Relaxed structures: MnHg2S3

Biaxial strain was applied to MnHg2S3 in the (100) plane. Positive strain is tensile. Indices refer to the conventional cell of the ordered crystal (I-4m2). The atoms and the rest of the lattice relaxed, so that the only stress is the imposed one.

MnHg2S3 (I-4m2), +0.5% biaxial strain in the (100) plane, spin-polarized, relaxed in PBEsol:
{"group": "Imm2", "cell": {"a": 4.008, "b": 4.05, "c": 17.278}, "sites": [["Hg", "2a", 0, 0, 0.1603], ["Hg", "2a", 0, 0, 0.8388], ["Mn", "2a", 0, 0, 0.4996], ["S", "2b", 0, 0.5, 0.071], ["S", "2b", 0, 0.5, 0.4299], ["S", "2b", 0, 0.5, 0.7504]]}

MnHg2S3 (I-4m2), +1% biaxial strain in the (100) plane, spin-polarized, relaxed in PBEsol:
{"group": "Imm2", "cell": {"a": 3.986, "b": 4.071, "c": 17.364}, "sites": [["Hg", "2a", 0, 0, 0.1599], ["Hg", "2a", 0, 0, 0.8383], ["Mn", "2a", 0, 0, 0.4991], ["S", "2b", 0, 0.5, 0.0716], ["S", "2b", 0, 0.5, 0.4302], ["S", "2b", 0, 0.5, 0.7508]]}

MnHg2S3 (I-4m2), +1.5% biaxial strain in the (100) plane, spin-polarized, relaxed in PBEsol:
{"group": "Imm2", "cell": {"a": 3.964, "b": 4.091, "c": 17.45}, "sites": [["Hg", "2a", 0, 0, 0.1596], ["Hg", "2a", 0, 0, 0.8378], ["Mn", "2a", 0, 0, 0.4988], ["S", "2b", 0, 0.5, 0.0721], ["S", "2b", 0, 0.5, 0.4305], ["S", "2b", 0, 0.5, 0.7512]]}

MnHg2S3 (I-4m2), +1.5% biaxial strain in the (100) plane, other dimensions held, spin-polarized, relaxed in PBEsol:
{"group": "Imm2", "cell": {"a": 4.03, "b": 4.091, "c": 17.45}, "sites": [["Hg", "2a", 0, 0, 0.1616], ["Hg", "2a", 0, 0, 0.8396], ["Mn", "2a", 0, 0, 0.5006], ["S", "2b", 0, 0.5, 0.2494], ["S", "2b", 0, 0.5, 0.5703], ["S", "2b", 0, 0.5, 0.9285]]}
